Relaxed structures: Hg2GeSiBi4

In Hg2GeSiBi4, every Si atom was replaced by Sn or Pb. Each began in the structure of Hg2GeSiBi4, and the atoms and the lattice relaxed within its symmetry.

Hg2GeSiBi4 (I-4), relaxed in r2SCAN+SOC (our DFT code):
{"group": "I-4", "cell": {"a": 6.61, "c": 12.766}, "sites": [["Bi", "8g", 0.231, 0.2549, 0.373], ["Ge", "2b", 0, 0, 0.5], ["Hg", "2a", 0, 0, 0], ["Hg", "2d", 0, 0.5, 0.75], ["Si", "2c", 0, 0.5, 0.25]]}

Hg2GeSiBi4 (I-4), relaxed in LDA (CP2K):
{"group": "I-4", "cell": {"a": 6.489, "c": 12.463}, "sites": [["Bi", "8g", 0.2307, 0.2541, 0.3733], ["Ge", "2b", 0, 0, 0.5], ["Hg", "2a", 0, 0, 0], ["Hg", "2d", 0, 0.5, 0.75], ["Si", "2c", 0, 0.5, 0.25]]}

Hg2GeSnBi4 (I-4), relaxed in PBEsol (our DFT code):
{"group": "I-4", "cell": {"a": 6.656, "c": 13.029}, "sites": [["Bi", "8g", 0.2384, 0.7545, 0.6202], ["Ge", "2b", 0, 0, 0.5], ["Hg", "2a", 0, 0, 0], ["Hg", "2d", 0, 0.5, 0.75], ["Sn", "2c", 0, 0.5, 0.25]]}

Hg2GeSnBi4 (I-4), relaxed in r2SCAN+SOC (our DFT code):
{"group": "I-4", "cell": {"a": 6.714, "c": 13.204}, "sites": [["Bi", "8g", 0.2385, 0.7545, 0.6202], ["Ge", "2b", 0, 0, 0.5], ["Hg", "2a", 0, 0, 0], ["Hg", "2d", 0, 0.5, 0.75], ["Sn", "2c", 0, 0.5, 0.25]]}

Hg2GeSnBi4 (I-4), relaxed in HSE06 (our DFT code):
{"group": "I-4", "cell": {"a": 6.696, "c": 13.062}, "sites": [["Bi", "8g", 0.2383, 0.7574, 0.6203], ["Ge", "2b", 0, 0, 0.5], ["Hg", "2a", 0, 0, 0], ["Hg", "2d", 0, 0.5, 0.75], ["Sn", "2c", 0, 0.5, 0.25]]}

Hg2GePbBi4 (I-4), relaxed in PBEsol (our DFT code):
{"group": "I-4", "cell": {"a": 6.67, "c": 13.218}, "sites": [["Bi", "8g", 0.2326, 0.7498, 0.618], ["Ge", "2b", 0, 0, 0.5], ["Hg", "2a", 0, 0, 0], ["Hg", "2d", 0, 0.5, 0.75], ["Pb", "2c", 0, 0.5, 0.25]]}

Hg2GePbBi4 (I-4), relaxed in r2SCAN+SOC (our DFT code):
{"group": "I-4", "cell": {"a": 6.739, "c": 13.392}, "sites": [["Bi", "8g", 0.2328, 0.7499, 0.6179], ["Ge", "2b", 0, 0, 0.5], ["Hg", "2a", 0, 0, 0], ["Hg", "2d", 0, 0.5, 0.75], ["Pb", "2c", 0, 0.5, 0.25]]}

Hg2GePbBi4 (I-4), relaxed in HSE06 (our DFT code):
{"group": "I-4", "cell": {"a": 6.717, "c": 13.239}, "sites": [["Bi", "8g", 0.2327, 0.7528, 0.6181], ["Ge", "2b", 0, 0, 0.5], ["Hg", "2a", 0, 0, 0], ["Hg", "2d", 0, 0.5, 0.75], ["Pb", "2c", 0, 0.5, 0.25]]}

Hg2GePbBi4 (I-4), relaxed in LDA (CP2K):
{"group": "I-4", "cell": {"a": 6.591, "c": 12.991}, "sites": [["Bi", "8g", 0.235, 0.7521, 0.619], ["Ge", "2b", 0, 0, 0.5], ["Hg", "2a", 0, 0, 0], ["Hg", "2d", 0, 0.5, 0.75], ["Pb", "2c", 0, 0.5, 0.25]]}
